Relaxed structures: CdS

Biaxial strain was applied to CdS in the (0001) plane. Positive strain is tensile. The atoms and the rest of the lattice relaxed, so that the only stress is the imposed one.

CdS (P63mc), +0.8% biaxial strain in the (0001) plane, relaxed in PBE (VASP):
{"group": "P6_3mc", "cell": {"a": 4.234, "c": 6.789}, "sites": [["Cd", "2b", "1/3", "2/3", 0.9976], ["S", "2b", "1/3", "2/3", 0.3774]]}

CdS (P63mc), +1.6% biaxial strain in the (0001) plane, relaxed in PBE (VASP):
{"group": "P6_3mc", "cell": {"a": 4.267, "c": 6.741}, "sites": [["Cd", "2b", "1/3", "2/3", 0.996], ["S", "2b", "1/3", "2/3", 0.379]]}

CdS (P63mc), +1.6% biaxial strain in the (0001) plane, other dimensions held, relaxed in PBE (VASP):
{"group": "P6_3mc", "cell": {"a": 4.267, "c": 6.836}, "sites": [["Cd", "2b", "1/3", "2/3", 0.9976], ["S", "2b", "1/3", "2/3", 0.3774]]}
